Relaxed structures from a DFT study of interstitial Si in GeO2 (P3121)

They can include metastable forms and reference structures, such as a clean host or a free molecule. Learned potentials proposed many of the starting structures, and made any amorphous part.

A periodic cell (24 Ge, 48 O and 1 Si atoms, charge +4), relaxed in DD-RSH-CAM:
73
Lattice="-4.9875 -8.6387 0 -9.9751 0 0 0 0 -11.3487" pbc="T T T"
Ge -3.724 -6.277 -11.307
O -1.803 -0.435 -10.866
O -4.086 -4.683 -10.804
O -9.339 -4.62 -10.812
O -7.221 -0.723 -10.784
O -8.637 -7.075 -9.953
O -6.121 -3.003 -9.964
O -13.925 -7.331 -9.923
O -11.194 -2.885 -9.891
Ge -7.815 -8.509 -9.645
Ge -12.886 -8.585 -9.455
Ge -10.269 -4.249 -9.416
Ge -4.919 -4.099 -9.434
O -3.839 -0.998 -8.898
O -11.235 -5.533 -8.838
O -5.853 -5.398 -8.782
O -9.084 -1.016 -8.392
O -6.617 -8.044 -8.303
O -11.777 -8.223 -8.229
O -3.844 -3.615 -8.18
O -9.234 -3.807 -8.062
Ge -11.181 -6.729 -7.615
Ge -6.211 -6.459 -7.577
Ge -3.414 -2.058 -7.61
Ge -8.523 -2.454 -7.38
Ge -0.531 -0.527 -7.332
O -1.727 -1.764 -7.231
O -9.618 -7.037 -7.007
O -6.891 -2.496 -7.037
O -4.913 -7.466 -6.768
O -12.239 -6.276 -6.332
O -7.197 -5.962 -6.326
O -4.313 -1.721 -6.186
O -9.471 -1.59 -6.057
Ge -8.726 -6.439 -5.676
Ge -5.911 -1.991 -5.669
Ge -13.714 -6.583 -5.585
O -4.495 -5.108 -5.245
O -9.37 -4.986 -5.064
O -6.65 -0.552 -5.076
O -1.25 -0.527 -4.641
O -8.599 -7.609 -4.457
Si -10.16 -1.696 -4.524
O -6.192 -3.135 -4.436
O -13.737 -7.646 -4.265
O -10.865 -3.043 -4.141
Ge -5.3 -4.471 -3.832
Ge -10.236 -4.581 -3.652
Ge -7.608 -0.16 -3.732
Ge -2.637 -0.092 -3.63
O -8.855 -1.519 -3.436
O -6.327 -5.715 -3.274
O -3.648 -1.416 -3.275
O -11.343 -5.778 -3.149
O -4.313 -3.968 -2.523
O -11.79 -8.386 -2.305
O -9.2 -4.149 -2.339
O -6.887 -8.174 -2.197
Ge -3.764 -2.459 -1.913
Ge -11.201 -6.833 -1.773
Ge -6.224 -6.636 -1.822
Ge -8.742 -2.604 -1.816
O -7.107 -2.614 -1.402
O -9.563 -6.917 -1.281
O -4.604 -6.843 -1.304
O -2.206 -2.747 -1.246
O -9.699 -1.758 -0.712
O -4.688 -1.708 -0.651
O -7.08 -5.861 -0.552
O -12.041 -6.318 -0.384
Ge -8.69 -6.101 -0.043
Ge -6.246 -2.023 -0.017
Ge -1.288 -2.001 -0.024

A periodic cell (24 Ge, 48 O and 1 Si atoms, charge +3, net moment 1 μB), relaxed in DD-RSH-CAM:
73
Lattice="-4.9875 -8.6387 0 -9.9751 0 0 0 0 -11.3487" pbc="T T T"
Ge -8.712 -6.456 -11.295
Ge -6.435 -1.713 -11.321
O -4.383 -4.677 -10.832
O -1.831 -0.431 -10.786
O -7.022 -0.175 -10.813
O -8.998 -4.81 -10.615
O -11.195 -3.009 -10.033
O -8.757 -7.41 -9.878
O -6.588 -2.779 -9.943
O -13.541 -6.75 -9.569
Ge -7.331 -4.256 -9.528
Si -4.251 -5.32 -9.356
Ge -10.201 -4.212 -9.432
Ge -2.753 -0.075 -9.374
Ge -12.734 -8.263 -9.346
O -3.655 -1.441 -8.881
O -5.808 -5.596 -8.79
O -11.021 -5.486 -8.737
O -8.778 -0.876 -8.749
O -8.821 -3.583 -8.476
O -3.702 -4.233 -8.337
O -6.7 -8.195 -8.103
O -11.553 -8.096 -8.117
Ge -3.445 -2.655 -7.682
Ge -8.516 -2.046 -7.532
Ge -6.023 -6.785 -7.445
Ge -10.954 -6.646 -7.449
O -1.82 -2.709 -7.123
O -9.342 -6.887 -6.967
O -6.954 -2.526 -7.041
O -4.41 -6.958 -6.925
O -4.376 -2.221 -6.299
O -11.902 -6.047 -6.158
O -6.903 -6.05 -6.185
O -9.469 -1.794 -6.163
Ge -11.096 -2.081 -5.682
Ge -5.966 -2.091 -5.688
Ge -13.473 -6.384 -5.573
Ge -8.497 -6.324 -5.578
O -1.831 -0.611 -5.154
O -9.087 -4.794 -5.099
O -6.507 -0.573 -5.092
O -4.124 -4.932 -4.893
O -11.196 -3.148 -4.351
O -13.594 -7.544 -4.339
O -8.656 -7.435 -4.284
O -6.117 -3.108 -4.292
Ge -5.301 -4.489 -3.757
Ge -10.176 -4.418 -3.825
Ge -7.597 -0.178 -3.808
Ge -2.775 -0.173 -3.799
O -11.112 -5.8 -3.434
O -8.659 -1.448 -3.365
O -6.427 -5.658 -3.242
O -3.836 -1.428 -3.243
O -6.818 -8.356 -2.418
O -11.768 -8.28 -2.385
O -9.354 -3.953 -2.381
O -4.37 -4.02 -2.181
Ge -11.219 -6.71 -1.989
Ge -8.747 -2.41 -1.957
Ge -6.311 -6.798 -1.943
Ge -3.868 -2.281 -1.77
O -4.652 -6.729 -1.499
O -7.184 -2.557 -1.26
O -9.727 -6.956 -1.187
O -2.319 -2.662 -1.174
Ge -3.841 -5.332 -0.967
O -12.168 -5.724 -0.922
O -9.681 -1.721 -0.687
O -7.138 -6.197 -0.553
O -4.8 -1.611 -0.514
Ge -1.261 -1.921 -0.038

A periodic cell (24 Ge, 48 O and 1 Si atoms, charge +2), relaxed in DD-RSH-CAM:
73
Lattice="-4.9875 -8.6387 0 -9.9751 0 0 0 0 -11.3487" pbc="T T T"
Ge -1.237 -1.924 -11.291
Ge -3.753 -6.352 -11.236
O -4.231 -4.774 -10.777
O -9.368 -4.67 -10.846
O -6.93 -0.435 -10.797
O -1.835 -0.397 -10.777
O -8.933 -7.24 -10.116
O -6.206 -2.919 -10.056
O -13.872 -7.425 -9.889
O -11.134 -2.881 -9.869
Ge -7.933 -8.494 -9.587
Ge -5.175 -4.159 -9.493
Ge -10.224 -4.263 -9.408
Ge -7.786 -0.006 -9.369
O -6.293 -5.345 -8.954
O -3.929 -1.092 -8.949
O -11.251 -5.505 -8.841
O -8.705 -1.296 -8.635
O -6.928 -7.907 -8.244
O -4.157 -3.72 -8.175
O -11.736 -8.143 -8.11
O -9.168 -3.927 -8.072
Ge -11.125 -6.642 -7.561
Ge -6.184 -6.398 -7.646
Ge -3.629 -2.182 -7.645
Ge -8.44 -2.527 -7.446
O -1.962 -2.039 -7.258
O -9.509 -6.91 -7.051
O -4.575 -6.698 -7.117
Ge -0.89 -0.661 -7.147
O -6.824 -2.72 -6.982
O -12.004 -6.12 -6.176
O -7.034 -5.984 -6.233
O -4.417 -1.726 -6.186
O -9.286 -2.052 -5.947
Ge -8.591 -6.447 -5.684
Ge -3.663 -6.288 -5.707
Ge -5.986 -2.057 -5.62
O -6.725 -0.585 -5.116
O -4.197 -4.829 -5.011
O -9.218 -5.073 -4.897
O -1.169 -0.699 -4.703
O -8.494 -7.755 -4.592
Si -10.072 -1.881 -4.576
O -13.791 -7.541 -4.502
O -6.177 -3.096 -4.277
O -10.858 -3.128 -4.045
Ge -7.735 -0.06 -3.866
Ge -5.229 -4.409 -3.705
Ge -2.542 -0.199 -3.716
Ge -10.175 -4.632 -3.569
O -8.883 -1.479 -3.42
O -3.565 -1.496 -3.292
O -6.24 -5.713 -3.24
O -11.397 -5.732 -3.139
O -11.955 -8.319 -2.397
O -6.828 -8.226 -2.283
O -9.162 -4.091 -2.268
O -4.348 -3.94 -2.308
Ge -3.692 -2.427 -1.851
Ge -11.313 -6.824 -1.8
Ge -6.218 -6.688 -1.823
Ge -8.729 -2.507 -1.812
O -9.642 -6.882 -1.424
O -7.094 -2.477 -1.402
O -4.627 -6.929 -1.245
O -2.137 -2.685 -1.179
O -9.655 -1.68 -0.658
O -4.625 -1.6 -0.661
O -7.157 -5.987 -0.572
O -12.099 -6.239 -0.412
Ge -8.79 -6.167 -0.103
Ge -6.201 -1.86 -0.049

A periodic cell (24 Ge, 48 O and 1 Si atoms, charge +1, net moment 1 μB), relaxed in DD-RSH-CAM:
73
Lattice="-4.9875 -8.6387 0 -9.9751 0 0 0 0 -11.3487" pbc="T T T"
O -9.11 -4.507 -10.854
O -1.527 -0.076 -10.859
Ge -5.006 -7.214 -10.831
O -6.499 -0.606 -10.607
O -5.779 -3.314 -10.384
Si -12.074 -5.609 -10.193
O -3.689 -5.236 -10.212
O -8.648 -7.149 -10.121
O -10.989 -2.531 -9.99
O -13.894 -8.075 -9.864
Ge -10.337 -4.109 -9.65
Ge -7.711 -8.445 -9.536
Ge -4.94 -4.355 -9.365
Ge -7.635 -0.458 -9.34
O -11.73 -6.698 -9.091
O -3.637 -1.171 -9.061
O -8.393 -1.956 -9.045
O -6.082 -5.532 -8.865
O -6.777 -8.052 -8.16
O -9.559 -4.066 -8.078
O -4.192 -3.676 -8.013
O -6.929 -0.141 -7.781
Ge -3.637 -2.112 -7.595
Ge -11.346 -7.184 -7.472
Ge -6.231 -6.571 -7.492
Ge -8.662 -2.69 -7.516
O -9.685 -7.016 -7.107
O -2.074 -2.404 -7
O -4.693 -6.855 -6.823
O -7.115 -2.873 -6.775
O -9.509 -1.735 -6.358
O -4.661 -1.482 -6.385
O -12.101 -6.197 -6.302
O -7.289 -5.905 -6.339
Ge -8.871 -6.256 -5.784
Ge -6.188 -1.896 -5.696
Ge -1.11 -1.837 -5.705
Ge -3.687 -6.222 -5.592
O -9.495 -4.781 -5.183
O -1.678 -0.287 -5.218
O -4.119 -4.639 -5.12
O -6.725 -0.35 -5.138
O -8.83 -7.324 -4.441
O -11.185 -2.852 -4.315
O -6.044 -2.845 -4.264
O -13.667 -7.228 -4.203
Ge -7.734 -8.53 -3.931
Ge -12.618 -8.511 -3.758
Ge -10.264 -4.189 -3.759
Ge -5.067 -4.151 -3.771
O -3.627 -1.26 -3.407
O -6.042 -5.49 -3.313
O -8.591 -1.207 -3.309
O -11.315 -5.353 -3.048
O -6.845 -8.037 -2.55
O -9.161 -3.746 -2.511
O -11.657 -8.03 -2.412
O -4.107 -3.751 -2.401
Ge -6.124 -6.585 -2.021
Ge -8.505 -2.258 -1.964
Ge -3.497 -2.204 -1.988
Ge -11.075 -6.534 -1.821
O -9.415 -6.668 -1.427
O -6.912 -2.509 -1.396
O -1.905 -2.359 -1.354
O -4.683 -7.097 -1.185
O -6.944 -5.891 -0.658
O -9.369 -1.486 -0.684
O -4.391 -1.519 -0.693
O -11.826 -6.109 -0.329
Ge -8.559 -6.02 -0.086
Ge -5.928 -1.981 -0.095
Ge -0.978 -1.667 -0.098

A periodic cell (24 Ge, 48 O and 1 Si atoms), relaxed in DD-RSH-CAM:
73
Lattice="-4.9875 -8.6387 0 -9.9751 0 0 0 0 -11.3487" pbc="T T T"
Ge -6.15 -1.934 -11.284
Ge -3.893 -6.395 -11.071
O -9.611 -5.339 -11.01
O -12.162 -6.306 -10.949
O -6.892 -0.474 -10.796
O -4.442 -4.825 -10.69
O -1.62 -0.902 -10.619
O -8.609 -7.669 -10.174
O -14.124 -7.626 -9.909
O -6.22 -2.94 -9.89
Ge -12.79 -8.621 -9.413
Ge -2.635 -0.21 -9.442
Ge -5.309 -4.267 -9.324
O -6.295 -5.578 -8.842
Ge -10.597 -3.577 -8.845
O -3.72 -1.369 -8.806
O -8.602 -1.309 -8.711
O -11.29 -5.176 -8.639
O -11.724 -7.944 -8.256
O -6.683 -8.248 -8.141
O -4.28 -3.88 -7.994
O -9.187 -3.786 -7.79
Ge -6.092 -6.739 -7.593
Ge -11.138 -6.487 -7.567
Ge -3.616 -2.398 -7.446
Ge -8.481 -2.306 -7.326
O -9.52 -6.794 -7.062
O -4.476 -6.897 -7.047
O -1.944 -2.582 -6.997
O -6.854 -2.49 -6.856
O -6.926 -6.151 -6.225
O -12.014 -6.057 -6.151
O -4.38 -1.729 -6.071
O -9.442 -1.581 -6.08
Ge -8.568 -6.19 -5.772
Ge -3.656 -6.278 -5.666
Ge -1.091 -1.889 -5.63
Ge -5.998 -1.846 -5.517
O -8.949 -4.597 -5.24
O -4.262 -4.762 -5.122
O -1.831 -0.449 -5.122
O -6.658 -0.343 -5.057
O -8.686 -7.212 -4.402
O -11.136 -3.047 -4.373
O -13.756 -7.351 -4.325
O -6.143 -2.924 -4.196
Ge -10.033 -4.282 -3.957
Ge -7.765 -8.511 -3.797
Ge -12.668 -8.544 -3.74
O -10.876 -5.733 -3.657
Ge -5.144 -4.242 -3.748
O -3.979 -1.014 -3.308
O -8.599 -1.252 -3.194
O -6.173 -5.458 -3.147
O -6.643 -8.074 -2.565
O -9.179 -3.877 -2.513
O -4.111 -3.717 -2.482
O -11.749 -7.994 -2.41
Ge -10.808 -6.567 -2.145
Ge -3.751 -2.108 -2.003
Ge -6.048 -6.622 -1.908
Ge -8.527 -2.398 -1.923
O -2.064 -1.945 -1.792
O -9.236 -7.23 -1.641
O -4.448 -6.814 -1.295
O -6.96 -2.64 -1.284
O -9.503 -1.945 -0.584
O -6.957 -6.148 -0.514
O -4.548 -1.699 -0.528
Ge -11.176 -2.154 -0.335
Ge -8.564 -6.628 -0.171
Si -11.118 -5.286 -0.236
O -11.649 -3.801 -0.076

A periodic cell (24 Ge and 48 O atoms), relaxed in HSE06:
72
Lattice="-4.9875 -8.6387 0 -9.9751 0 0 0 0 -11.3487" pbc="T T T"
O -9.232 -4.724 -10.855
O -4.221 -4.71 -10.842
O -6.75 -0.41 -10.841
O -1.744 -0.391 -10.828
O -13.71 -7.301 -9.968
O -8.747 -7.315 -9.98
O -11.225 -2.992 -9.977
O -6.234 -2.999 -9.976
Ge -12.707 -8.622 -9.458
Ge -7.726 -8.618 -9.458
Ge -10.205 -4.302 -9.474
Ge -5.212 -4.304 -9.467
O -6.227 -5.617 -8.957
O -3.758 -1.29 -8.95
O -11.232 -5.597 -8.941
O -8.758 -1.254 -8.918
O -11.699 -8.208 -8.097
O -6.738 -8.202 -8.085
O -9.19 -3.892 -8.119
O -4.23 -3.891 -8.09
Ge -11.088 -6.669 -7.575
Ge -6.108 -6.668 -7.577
Ge -8.597 -2.353 -7.575
Ge -3.616 -2.35 -7.575
O -9.447 -6.901 -7.06
O -4.467 -6.908 -7.052
O -6.953 -2.576 -7.064
O -1.975 -2.561 -7.07
O -11.947 -6.031 -6.2
O -6.957 -6.007 -6.206
O -9.449 -1.749 -6.181
O -4.462 -1.708 -6.191
Ge -13.586 -6.259 -5.68
Ge -8.596 -6.253 -5.685
Ge -6.107 -1.938 -5.684
Ge -1.123 -1.943 -5.682
O -9.221 -4.723 -5.162
O -4.224 -4.721 -5.16
O -6.736 -0.405 -5.169
O -1.71 -0.399 -5.152
O -13.723 -7.319 -4.301
O -8.73 -7.327 -4.322
O -11.265 -3.028 -4.328
O -6.254 -3.013 -4.32
Ge -12.7 -8.625 -3.791
Ge -7.705 -8.624 -3.792
Ge -10.222 -4.311 -3.796
Ge -5.224 -4.31 -3.795
O -11.226 -5.628 -3.28
O -6.237 -5.619 -3.273
O -8.739 -1.282 -3.266
O -3.742 -1.291 -3.283
O -11.7 -8.223 -2.422
O -6.731 -8.209 -2.41
O -9.245 -3.881 -2.423
O -4.246 -3.885 -2.418
Ge -11.09 -6.682 -1.902
Ge -6.107 -6.674 -1.893
Ge -8.617 -2.351 -1.898
Ge -3.626 -2.349 -1.904
O -9.449 -6.913 -1.385
O -4.472 -6.917 -1.365
O -6.988 -2.614 -1.364
O -1.993 -2.586 -1.368
O -11.947 -6.029 -0.534
O -6.961 -6.021 -0.524
O -9.472 -1.69 -0.532
O -4.492 -1.69 -0.544
Ge -8.602 -6.261 -0.012
Ge -3.61 -6.252 -0.005
Ge -6.123 -1.944 -0.011
Ge -1.132 -1.929 -0.004

A periodic cell (24 Ge and 48 O atoms), relaxed in DD-RSH-CAM:
72
Lattice="-4.9875 -8.6387 0 -9.9751 0 0 0 0 -11.3487" pbc="T T T"
Ge -13.588 -6.272 -11.347
Ge -6.13 -1.956 -11.347
Ge -1.142 -1.954 -11.342
O -9.225 -4.773 -10.814
O -4.215 -4.762 -10.8
O -6.747 -0.457 -10.794
O -1.744 -0.449 -10.786
O -13.669 -7.326 -9.995
O -8.694 -7.338 -10.005
O -11.184 -3.026 -10.002
O -6.186 -3.027 -10.003
Ge -10.18 -4.307 -9.464
Ge -5.184 -4.305 -9.456
Ge -12.682 -8.613 -9.445
Ge -7.701 -8.62 -9.448
O -11.183 -5.575 -8.9
O -6.177 -5.587 -8.908
O -3.715 -1.256 -8.898
O -8.713 -1.246 -8.883
O -11.687 -8.16 -8.122
O -6.73 -8.155 -8.11
O -9.185 -3.85 -8.142
O -4.216 -3.841 -8.115
Ge -11.092 -6.655 -7.567
Ge -6.103 -6.657 -7.566
Ge -8.598 -2.348 -7.562
Ge -3.618 -2.337 -7.562
O -9.484 -6.873 -7.019
O -4.505 -6.899 -7.006
O -6.988 -2.561 -7.027
O -2.004 -2.534 -7.03
O -11.985 -6.059 -6.224
O -6.992 -6.035 -6.235
O -9.481 -1.771 -6.206
O -4.502 -1.735 -6.217
Ge -13.591 -6.286 -5.674
Ge -8.595 -6.275 -5.675
Ge -11.095 -1.967 -5.67
Ge -6.112 -1.961 -5.675
O -9.199 -4.775 -5.113
O -4.221 -4.78 -5.123
O -6.723 -0.462 -5.117
O -1.703 -0.461 -5.103
O -11.206 -3.063 -4.352
O -8.682 -7.364 -4.348
O -13.673 -7.35 -4.326
O -6.202 -3.046 -4.345
Ge -12.676 -8.63 -3.775
Ge -7.684 -8.631 -3.78
Ge -10.189 -4.32 -3.785
Ge -5.197 -4.317 -3.788
O -11.179 -5.599 -3.236
O -6.19 -5.598 -3.234
O -8.69 -1.269 -3.226
O -3.701 -1.272 -3.239
O -11.701 -8.175 -2.438
O -6.724 -8.167 -2.433
O -9.237 -3.838 -2.44
O -4.237 -3.844 -2.443
Ge -11.098 -6.668 -1.893
Ge -6.112 -6.664 -1.888
Ge -8.622 -2.34 -1.885
Ge -3.634 -2.339 -1.893
O -9.491 -6.898 -1.342
O -4.51 -6.893 -1.327
O -7.024 -2.59 -1.32
O -2.037 -2.574 -1.321
O -11.983 -6.052 -0.557
O -7.003 -6.047 -0.555
O -9.516 -1.721 -0.555
O -4.534 -1.713 -0.57
Ge -8.608 -6.278 -0.005

A periodic cell (24 Ge, 48 O and 1 Si atoms, charge +3, atomic moments summing to 0.8 μB), relaxed in r2SCAN:
73
Lattice="-4.9875 -8.6387 0 -9.9751 0 0 0 0 -11.3487" pbc="T T T"
Ge -8.728 -6.444 -11.326
Ge -6.373 -1.687 -11.346
O -6.975 -0.086 -10.898
O -4.378 -4.575 -10.807
O -1.836 -0.333 -10.833
O -9.086 -4.741 -10.734
O -11.315 -2.961 -9.962
O -6.578 -2.7 -9.881
O -8.855 -7.364 -9.831
O -13.613 -6.762 -9.632
Ge -7.314 -4.28 -9.642
Ge -12.768 -8.298 -9.381
Ge -10.262 -4.217 -9.43
Ge -2.811 -0.076 -9.376
Si -4.27 -5.323 -9.335
O -3.76 -1.486 -8.943
O -8.868 -0.955 -8.859
O -11.122 -5.576 -8.835
O -5.884 -5.587 -8.813
O -8.808 -3.692 -8.438
O -3.711 -4.304 -8.232
O -11.595 -8.211 -8.072
O -6.722 -8.293 -8.039
Ge -3.421 -2.652 -7.661
Ge -8.475 -2.079 -7.557
Ge -10.942 -6.703 -7.468
Ge -6.053 -6.81 -7.422
O -1.722 -2.715 -7.172
O -6.857 -2.579 -7.101
O -4.361 -7.007 -6.999
O -9.263 -6.918 -7.03
O -4.269 -2.122 -6.204
O -11.831 -6.019 -6.116
O -6.848 -5.992 -6.097
O -9.366 -1.729 -6.104
Ge -5.942 -2.059 -5.673
Ge -11.057 -2.01 -5.678
Ge -13.467 -6.364 -5.585
Ge -8.512 -6.281 -5.559
O -9.152 -4.699 -5.154
O -6.547 -0.485 -5.155
O -1.794 -0.462 -5.221
O -4.131 -4.825 -5.002
O -13.71 -7.497 -4.274
O -11.291 -3.053 -4.28
O -8.762 -7.386 -4.21
O -6.205 -3.069 -4.229
Ge -5.321 -4.494 -3.772
Ge -10.258 -4.398 -3.807
Ge -7.673 -0.191 -3.813
Ge -2.796 -0.151 -3.808
O -11.266 -5.803 -3.458
O -8.768 -1.501 -3.388
O -6.465 -5.711 -3.258
O -3.896 -1.464 -3.331
O -6.814 -8.442 -2.355
O -11.791 -8.378 -2.336
O -9.374 -4.053 -2.309
O -4.331 -4.047 -2.184
Ge -11.221 -6.755 -1.977
Ge -6.273 -6.841 -1.899
Ge -8.706 -2.471 -1.924
Ge -3.805 -2.279 -1.785
O -4.562 -6.822 -1.47
O -9.618 -7.058 -1.323
O -2.181 -2.677 -1.278
O -7.057 -2.639 -1.316
Ge -3.788 -5.348 -0.924
O -12.063 -5.726 -0.786
O -9.536 -1.715 -0.552
O -7.067 -6.147 -0.471
O -4.674 -1.542 -0.459
Ge -1.218 -1.88 -0.028

A periodic cell (24 Ge, 48 O and 1 Si atoms, charge +1, atomic moments summing to 0.8 μB), relaxed in r2SCAN:
73
Lattice="-4.9875 -8.6387 0 -9.9751 0 0 0 0 -11.3487" pbc="T T T"
Ge -5.041 -7.119 -10.864
O -9.091 -4.397 -10.913
O -1.618 -0.026 -10.94
O -6.522 -0.451 -10.694
O -3.672 -5.139 -10.295
O -5.926 -3.246 -10.276
Si -12.066 -5.617 -10.187
O -8.745 -7.082 -10.059
O -11.068 -2.491 -9.914
O -14.048 -8.056 -9.751
Ge -10.334 -4.101 -9.625
Ge -7.791 -8.461 -9.547
Ge -4.973 -4.343 -9.351
Ge -7.664 -0.407 -9.358
O -11.827 -6.745 -9.067
O -8.406 -1.981 -9.12
O -3.767 -1.226 -9.101
O -6.113 -5.636 -8.953
O -6.811 -8.188 -8.111
O -9.516 -4.141 -8.027
O -4.197 -3.772 -7.908
O -6.892 -0.204 -7.747
Ge -3.61 -2.145 -7.574
Ge -6.191 -6.662 -7.495
Ge -8.607 -2.702 -7.52
Ge -11.319 -7.198 -7.41
O -9.591 -7.05 -7.169
O -1.971 -2.47 -7.076
O -4.568 -6.918 -6.897
O -6.989 -2.931 -6.848
O -7.178 -5.889 -6.278
O -9.396 -1.664 -6.316
O -4.555 -1.435 -6.28
O -11.998 -6.108 -6.214
Ge -8.833 -6.223 -5.79
Ge -6.179 -1.846 -5.705
Ge -1.066 -1.806 -5.72
Ge -3.669 -6.164 -5.582
O -9.442 -4.666 -5.251
O -1.694 -0.21 -5.288
O -4.151 -4.527 -5.166
O -6.734 -0.241 -5.18
O -8.914 -7.279 -4.377
O -11.242 -2.804 -4.269
O -6.17 -2.772 -4.195
O -13.755 -7.159 -4.127
Ge -7.784 -8.55 -3.937
Ge -10.274 -4.186 -3.767
Ge -5.155 -4.13 -3.765
Ge -12.677 -8.502 -3.743
O -3.714 -1.328 -3.453
O -6.181 -5.526 -3.426
O -8.695 -1.247 -3.364
O -11.373 -5.421 -3.139
O -6.836 -8.156 -2.505
O -9.146 -3.844 -2.447
O -11.656 -8.149 -2.344
O -4.163 -3.849 -2.327
Ge -6.092 -6.628 -2.078
Ge -8.496 -2.284 -1.954
Ge -3.475 -2.263 -1.981
Ge -11.041 -6.583 -1.853
O -9.327 -6.722 -1.495
O -6.833 -2.537 -1.456
O -1.819 -2.472 -1.409
O -4.582 -7.115 -1.264
O -6.859 -5.865 -0.636
O -4.291 -1.506 -0.61
O -9.298 -1.446 -0.611
O -11.759 -6.101 -0.321
Ge -8.541 -5.979 -0.096
Ge -5.919 -1.923 -0.082
Ge -0.98 -1.654 -0.092

A periodic cell (24 Ge, 48 O and 1 Si atoms, charge +3, net moment 1 μB), relaxed in HSE06:
73
Lattice="-4.9875 -8.6387 0 -9.9751 0 0 0 0 -11.3487" pbc="T T T"
Ge -1.232 -1.81 -11.327
O -4.382 -4.677 -10.999
O -9.304 -4.581 -10.857
O -6.882 -0.349 -10.927
O -1.702 -0.234 -10.805
O -8.848 -7.182 -9.952
O -13.742 -7.169 -9.905
O -6.302 -2.909 -9.932
O -11.309 -2.866 -9.746
Ge -5.208 -4.196 -9.553
Ge -12.713 -8.505 -9.494
Ge -7.741 -8.42 -9.479
Ge -10.049 -4.193 -9.349
O -3.568 -1.253 -9.021
O -8.674 -1.181 -8.853
O -11.167 -5.388 -8.804
O -6.237 -5.4 -8.848
Ge -2.739 -2.664 -8.48
O -3.905 -3.921 -8.394
O -11.665 -8.114 -8.15
O -6.773 -8.038 -8.071
O -8.982 -3.768 -8.061
Ge -11.012 -6.625 -7.586
Ge -8.253 -2.264 -7.558
Ge -6.214 -6.484 -7.537
O -6.597 -2.525 -7.078
O -9.395 -6.863 -7.025
O -1.805 -2.531 -7.026
O -4.593 -7.028 -6.923
O -11.924 -6.026 -6.204
O -6.983 -5.949 -6.078
O -9.071 -1.601 -6.128
O -4.054 -2.129 -5.851
Ge -10.024 -0.182 -5.852
Ge -13.504 -6.304 -5.651
Ge -8.651 -6.186 -5.597
Si -2.472 -2.279 -5.552
Ge -5.787 -2.088 -5.589
O -9.385 -4.689 -5.13
O -4.249 -4.912 -5.014
O -1.904 -0.769 -5.017
O -6.372 -0.534 -5.035
O -13.727 -7.819 -4.681
O -11.82 -3.29 -4.478
O -8.765 -7.337 -4.289
O -6.258 -3.163 -4.309
Ge -10.549 -4.338 -3.881
Ge -7.527 -0.248 -3.769
Ge -5.293 -4.45 -3.679
Ge -7.848 -8.633 -3.639
O -11.425 -5.755 -3.365
O -8.739 -1.385 -3.293
O -6.31 -5.763 -3.221
O -3.845 -1.341 -3.189
O -9.678 -3.821 -2.46
O -11.787 -8.25 -2.355
O -4.284 -3.975 -2.354
O -6.756 -8.301 -2.35
Ge -11.19 -6.675 -1.9
Ge -8.794 -2.441 -1.896
Ge -6.183 -6.745 -1.785
Ge -3.769 -2.418 -1.802
O -9.527 -6.824 -1.408
O -4.529 -6.987 -1.341
O -7.164 -2.705 -1.343
O -2.155 -2.621 -1.179
O -12.009 -6 -0.527
O -7.049 -6.024 -0.464
O -9.568 -1.757 -0.475
O -4.665 -1.687 -0.523
Ge -8.722 -6.155 -0.023
Ge -3.68 -6.224 -0.025
Ge -6.31 -1.924 -0.029

A periodic cell (24 Ge, 48 O and 1 Si atoms, charge +3, atomic moments summing to 0.8 μB), relaxed in r2SCAN:
73
Lattice="-4.9875 -8.6387 0 -9.9751 0 0 0 0 -11.3487" pbc="T T T"
Ge -8.709 -6.433 -11.309
O -6.992 -0.085 -10.905
O -4.386 -4.598 -10.812
O -1.844 -0.332 -10.847
O -9.047 -4.729 -10.7
O -11.317 -2.959 -9.981
O -6.611 -2.687 -9.885
O -8.824 -7.342 -9.809
O -13.587 -6.759 -9.63
Ge -7.335 -4.26 -9.571
Ge -12.757 -8.292 -9.375
Si -4.278 -5.317 -9.352
Ge -10.269 -4.206 -9.426
Ge -2.798 -0.075 -9.375
O -3.756 -1.477 -8.939
O -11.117 -5.581 -8.846
O -5.86 -5.628 -8.813
O -8.873 -0.932 -8.841
O -8.846 -3.67 -8.407
O -3.728 -4.289 -8.246
O -11.566 -8.217 -8.075
O -6.712 -8.311 -8.03
Ge -3.424 -2.654 -7.667
Ge -10.93 -6.7 -7.472
Ge -8.497 -2.055 -7.54
Ge -6.027 -6.833 -7.416
O -1.723 -2.721 -7.174
O -6.875 -2.568 -7.105
O -4.346 -7.046 -6.973
O -9.25 -6.905 -7.032
O -4.271 -2.138 -6.203
O -11.827 -6.014 -6.126
O -6.829 -5.992 -6.104
O -9.379 -1.708 -6.084
Ge -5.946 -2.056 -5.684
Ge -11.07 -2.019 -5.674
Ge -13.453 -6.375 -5.575
Ge -8.495 -6.268 -5.564
O -9.14 -4.687 -5.157
O -6.535 -0.479 -5.151
O -1.82 -0.475 -5.223
O -4.122 -4.836 -4.993
O -11.296 -3.068 -4.278
O -6.213 -3.079 -4.25
O -13.688 -7.491 -4.249
O -8.744 -7.36 -4.206
Ge -5.326 -4.499 -3.78
Ge -10.259 -4.414 -3.816
Ge -7.66 -0.198 -3.806
Ge -2.804 -0.143 -3.808
O -11.235 -5.84 -3.47
O -8.752 -1.516 -3.406
O -6.473 -5.713 -3.267
O -3.922 -1.439 -3.333
O -6.811 -8.444 -2.356
O -11.782 -8.391 -2.322
O -9.389 -4.06 -2.308
O -4.356 -4.04 -2.189
Ge -11.209 -6.768 -1.974
Ge -6.269 -6.838 -1.907
Ge -8.714 -2.478 -1.939
Ge -3.835 -2.278 -1.801
O -4.552 -6.813 -1.487
O -9.614 -7.058 -1.293
O -2.217 -2.691 -1.276
O -7.064 -2.641 -1.328
Ge -3.784 -5.342 -0.937
O -12.059 -5.715 -0.804
O -9.559 -1.708 -0.585
O -7.054 -6.145 -0.475
O -4.691 -1.55 -0.461
Ge -1.237 -1.88 -0.051
Ge -6.394 -1.687 -0.003
